Computed properties of Fe3Co2NiGe3 (Amm2)

Fe3Co2NiGe3 was built from MnCoGe (P-62m) by replacing Mn by Fe, then replacing 33.3% of the Co by Ni in an ordered pattern.

How was it computed?
Our DFT code relaxed the cell in r2SCAN, with our DFT code's soft PAW datasets, plane waves to 500 eV, Gaussian smearing of 0.1 eV. That geometry also served for the hybrid HSE06 (our DFT code). A copy was also relaxed with PBEsol (our DFT code).

Computing times, on virtual CPUs of a shared AMD EPYC server
Method | k-points | One run
r2SCAN (our DFT code) | 6×6×9 | 2.1 min on 2 CPUs
r2SCAN (VASP) | 6×6×9 | not given
PBEsol (our DFT code) | 6×6×9 | 2.3 min on 1 CPU
mBEEF (VASP) | 6×6×9 | not given
r2SCAN+rVV10 (our DFT code) | 6×6×9 | 2.5 min on 1 CPU
HSE06 (our DFT code) | 6×6×9 | 1.9 min on 12 CPUs
HSE12 (our DFT code) | 6×6×9 | 5.3 min on 12 CPUs
PBEsol+DMFT (w2dynamics) | 10×6×6 | not given
One run is the wall time to compute the 9-atom cell from scratch, at fixed geometry with those k-points, plus any analysis of its bands, orbitals and charges, which differs between methods. DMFT's k-points and times are for primitive cells, which can have fewer atoms, and one run covers its bands and all the iterations of its loop.

A machine-learned potential finds that this structure, once disturbed, distorts and gains at least 10 meV per atom. r2SCAN tends to overstate a metal's moments. HSE06 tends to make a metal's bands too wide and its moments too large, so a GGA is often nearer to measurement. The density of states is a broadened average over interpolated bands, and can be 20% or more from the value at the Fermi level itself. Bulk Fe3Co2NiGe3 was computed with parallel spins. At its relaxed geometry under PBEsol, one antiparallel start ends about 45 meV per magnetic atom higher, and no other order was tried.

Where are the atoms?
The crystal is orthorhombic, Amm2 (No. 38), with a = 3.482 Å, b = 10.500 Å, c = 6.125 Å. Its sites are Fe 2a (0, 0, 0.411), 4d (0, 0.2916, 0.290); Ni 2b (1/2, 0, 0.747); Co 4e (1/2, 0.1264, 0.131); Ge 2a (0, 0, 0.001), 4e (1/2, 0.1676, 0.500).

What does the calculation predict?
Property | Method and value
Formation energy (eV/atom) | r2SCAN gives −0.022, PBEsol gives −0.138
Spin moment per atom (μB) | r2SCAN gives 1.03, HSE06 gives 1.21, PBEsol gives 0.90
Volume per atom (Å³) | r2SCAN gives 12.44, PBEsol gives 12.05
Density of states within 0.4 eV of E_F (states/eV per atom) | r2SCAN gives 0.67, HSE06 gives 0.26, PBEsol gives 0.92

It has no band gap in r2SCAN, and the states at the Fermi level are mainly Fe d and Co d. It has none in HSE06 or HSE12 either. Local-orbital LDA in the program CP2K has no result, as it didn't converge within the allowed steps. The machine-learned potential SevenNet-l3i5 has no result, as it relaxes the crystal to another structure. Dynamical mean-field theory (PBEsol+DMFT in w2dynamics; U = 7.3 eV and J = 0.88 eV on Co d; U = 6.6 eV and J = 0.82 eV on Fe d; U = 8.5 eV and J = 0.93 eV on Ni d) describes the paramagnet at 600 K. Such results depend on U and J. The paramagnet is a bad metal, in which d electrons of Fe scatter too strongly to form quasiparticles, so it has no mass enhancement. It has unscreened d moments of up to 2.0 μB.